Crystal record: K2SnF4 (I4/mmm)

K2SnF4 was modelled from K2PtF4 (I4/mmm; itself made from K2NiF4 by substitution) by replacing Pt by Sn.

We optimised the atoms and lattice with plane-wave PBEsol in VASP, keeping the symmetry. For comparison we relaxed it with the machine-learned potential MACE-MPA-0.

Computing times, on virtual CPUs of a shared server
Method | k-points | One run
PBEsol (VASP) | 8×8×8 | 4.8 min on 1 CPU
MACE-MPA-0 | n/a | under 1 s on 1 CPU
One run is the wall time to compute the 7-atom cell from scratch, at fixed geometry with those k-points, plus any analysis of its bands, orbitals and charges, which differs between methods.

A machine-learned potential finds that this structure, once disturbed, distorts and gains at least 83 meV per atom. In PBEsol, the valence edge lies off the points of symmetry and was only roughly located, which at times puts the hole mass 10% or more off.

Tetragonal, I4/mmm (No. 139), with a = 4.654 Å, c = 13.431 Å
F 4c (0, 1/2, 0), 4e (0, 0, 0.1721)
K 4e (0, 0, 0.3566)
Sn 2a (0, 0, 0)

Sn has 6 F at 2.31 to 2.33 Å.

At 0 K, MACE-MPA-0 finds it unstable, with imaginary vibration at the zone centre (down to 160i cm⁻¹).

Property | Method and value
Band gap (eV) | PBEsol gives 2.17
Formation energy (eV/atom) | PBEsol gives −2.469
Volume per atom (Å³) | PBEsol gives 20.78, MACE-MPA-0 gives 22.15
Harmonic-mean electron mass (m_e) | PBEsol gives 0.934
Harmonic-mean hole mass (m_e) | PBEsol gives 0.42

In PBEsol the gap is indirect; the valence edge is mainly F p and Sn s; the conduction edge is mainly F p and Sn p. Local-orbital PBEsol in the program SIESTA disagrees on the harmonic-mean electron mass, giving 0.593 m_e.